Relaxed structures: SrCoOS

Hydrostatic pressure was applied to SrCoOS. The atoms and the lattice relaxed at each pressure.

SrCoOS (Pmmm), at 2 GPa, spin-polarized, relaxed in PBE (VASP):
{"group": "Pmmm", "cell": {"a": 3.887, "b": 4.099, "c": 4.493}, "sites": [["Co", "1a", 0, 0, 0], ["O", "1b", 0.5, 0, 0], ["S", "1c", 0, 0, 0.5], ["Sr", "1h", 0.5, 0.5, 0.5]]}

SrCoOS (Pmmm), at 4 GPa, spin-polarized, relaxed in PBE (VASP):
{"group": "Pmmm", "cell": {"a": 3.896, "b": 4.028, "c": 4.438}, "sites": [["Co", "1a", 0, 0, 0], ["O", "1b", 0.5, 0, 0], ["S", "1c", 0, 0, 0.5], ["Sr", "1h", 0.5, 0.5, 0.5]]}

SrCoOS (Pmmm), at 6 GPa, spin-polarized, relaxed in PBE (VASP):
{"group": "Pmmm", "cell": {"a": 3.906, "b": 3.963, "c": 4.389}, "sites": [["Co", "1a", 0, 0, 0], ["O", "1b", 0.5, 0, 0], ["S", "1c", 0, 0, 0.5], ["Sr", "1h", 0.5, 0.5, 0.5]]}
